Hf2VCo (P4/mmm)

The starting structure is that of CoFe (Pm-3m), with half of the Co replaced by V and Fe replaced by Hf in one ordered arrangement.

VASP relaxed the cell in PBEsol, with PBE PAW potentials (V_sv, Co, Hf_pv), a 500 eV cutoff, Gaussian smearing of 0.1 eV. That geometry also served for r2SCAN (Quantum ESPRESSO). A copy was also relaxed with the machine-learned potential MACE-MPA-0.

Computing times, on virtual CPUs of a shared server
Method | k-points | One run
PBEsol (VASP) | 12×12×6 | not given
r2SCAN (Quantum ESPRESSO) | 12×12×6 | 6.6 min on 8 CPUs
MACE-MPA-0 | n/a | under 1 s on 1 CPU
One run is the wall time to compute the 4-atom cell from scratch, at fixed geometry with those k-points, plus any analysis of its bands, orbitals and charges, which differs between methods.

The density of states is a broadened average over interpolated bands, and can be 20% or more from the value at the Fermi level itself. The properties listed below are for a state with no moment on Co. The Fermi velocity is from interpolated bands, which at times puts it 10 to 20% too low.

Tetragonal, P4/mmm (No. 123), with a = 3.139 Å, c = 6.468 Å
V 1d (1/2, 1/2, 1/2)
Co 1c (1/2, 1/2, 0)
Hf 2g (0, 0, 0.238)

Property | PBEsol | MACE-MPA-0 | r2SCAN
Formation energy (eV/atom) | −0.147 | −0.136 | n/a
Volume per atom (Å³) | 15.93 | 16.78 | n/a
Bulk modulus (GPa) | n/a | 121 | n/a
Density of states at E_F (states/eV per atom) | 1.12 | n/a | 1.02
Mean Fermi velocity (10⁵ m/s) | 3.0 | n/a | 3.3

It has no band gap in PBEsol, and the states at the Fermi level are mainly V d, Hf d and Co d.

At 0 K, MACE-MPA-0 finds no imaginary vibration in a supercell of 16 atoms.